Computed properties of W2AuSe4 (Fd-3m)

W2AuSe4 was derived from Cr2AuSe4 (Fd-3m) by replacing Cr by W.

Method
Structure relaxed by r2SCAN in our DFT code. Relaxed separately: the hybrid HSE06 (our DFT code) and PBEsol (our DFT code).

Computing times, on virtual CPUs of a shared AMD EPYC server
Method | k-points | One run
r2SCAN (our DFT code) | 5×5×5 | 49 s on 1 CPU
r2SCAN (VASP) | 5×5×5 | not given
PBEsol (our DFT code) | 5×5×5 | 24 s on 1 CPU
r2SCAN+SOC (VASP) | 5×5×5 | not given
r2SCAN+rVV10 (our DFT code) | 5×5×5 | 31 s on 1 CPU
HSE03 (VASP) | 3×3×3 | not given
HSE06 (our DFT code) | 5×5×5 | 62 s on 8 CPUs
One run is the wall time to compute the 14-atom cell from scratch, at fixed geometry with those k-points, plus any analysis of its bands, orbitals and charges, which differs between methods.

A machine-learned potential finds that this structure, once disturbed, distorts and gains at least 183 meV per atom. HSE06 tends to make a metal's bands too wide and its moments too large, so a GGA is often nearer to measurement. The density of states is a broadened average over interpolated bands, and can be 20% or more from the value at the Fermi level itself.

Properties
Property | Method and value
Formation energy (eV/atom) | r2SCAN gives 0.073, HSE06 gives 0.137, PBEsol gives 0.098
Volume per atom (Å³) | r2SCAN gives 21.70, HSE06 gives 21.50, PBEsol gives 21.22
Bulk modulus (GPa) | r2SCAN gives 107
Density of states within 0.4 eV of E_F (states/eV per atom) | r2SCAN gives 0.92, HSE06 gives 0.60, PBEsol gives 1.01

It has no band gap in r2SCAN, and the states at the Fermi level are mainly W d. It has none in HSE06 either.

Stability
At 0 K, PBEsol finds it unstable, with imaginary vibration at the zone centre (down to 197i cm⁻¹). In r2SCAN it is unstable against its elements.

Structure
The crystal is cubic (Fd-3m). Its primitive cell in POSCAR format:
W2AuSe4
1.0
0 5.3359 5.3359
5.3359 0 5.3359
5.3359 5.3359 0
W Se Au
4 8 2
Direct
0.125 0.125 0.125
0.625 0.125 0.125
0.125 0.125 0.625
0.125 0.625 0.125
0.8844 0.8844 0.8844
0.3656 0.3656 0.3656
0.9032 0.3656 0.3656
0.3468 0.8844 0.8844
0.8844 0.8844 0.3468
0.3656 0.3656 0.9032
0.3656 0.9032 0.3656
0.8844 0.3468 0.8844
0.75 0.75 0.75
0.5 0.5 0.5